SrMgPd4Sn2 (R-3m)

The starting structure is a calculated one from the Alexandria database (agm004797184).

How was it computed?
We optimised the atoms and lattice with plane-wave r2SCAN in our DFT code, keeping the symmetry. For comparison we relaxed it with PBEsol (our DFT code) and the machine-learned potential MACE-MPA-0.

Computing times, on virtual CPUs of a shared AMD EPYC server
Method | k-points | One run
r2SCAN (our DFT code) | 9×9×9 | 1.8 min on 1 CPU
r2SCAN (VASP) | 9×9×9 | not given
PBEsol (our DFT code) | 9×9×9 | 72 s on 1 CPU
r2SCAN+D3(BJ)-ATM (our DFT code) | 9×9×9 | 80 s on 1 CPU
HSE06 (our DFT code) | 9×9×9 | 2.2 min on 16 CPUs
HSE12s (our DFT code) | 9×9×9 | 86 s on 16 CPUs
MACE-MPA-0 | n/a | under 1 s on 1 CPU
One run is the wall time to compute the 8-atom cell from scratch, at fixed geometry with those k-points, plus any analysis of its bands, orbitals and charges, which differs between methods.

The density of states is a broadened average over interpolated bands, and can be 20% or more from the value at the Fermi level itself.

Where are the atoms?
The crystal is trigonal, R-3m (No. 166, hexagonal axes), with a = 4.538 Å, c = 27.014 Å. Its sites are Mg 3b (0, 0, 1/2); Sr 3a (0, 0, 0); Pd 6c (0, 0, 0.1346), 6c (0, 0, 0.4059); Sn 6c (0, 0, 0.2389).

What is known of its stability?
At 0 K, PBEsol finds no imaginary vibration at the zone centre.

What does the calculation predict?
Property | r2SCAN | PBEsol | MACE-MPA-0
Formation energy (eV/atom) | −0.685 | −0.679 | −0.680
Volume per atom (Å³) | 20.08 | 19.57 | 20.57
Bulk modulus (GPa) | n/a | 79 | 58
Density of states at E_F (states/eV per atom) | 0.42 | 0.45 | n/a
Shear modulus (GPa) | n/a | 32 | 26
Debye temperature from elasticity (K) | n/a | 245 | 220
Highest phonon at Γ (cm⁻¹) | n/a | 338 | 284

It has no band gap in r2SCAN. It has none in HSE06 or HSE12s either.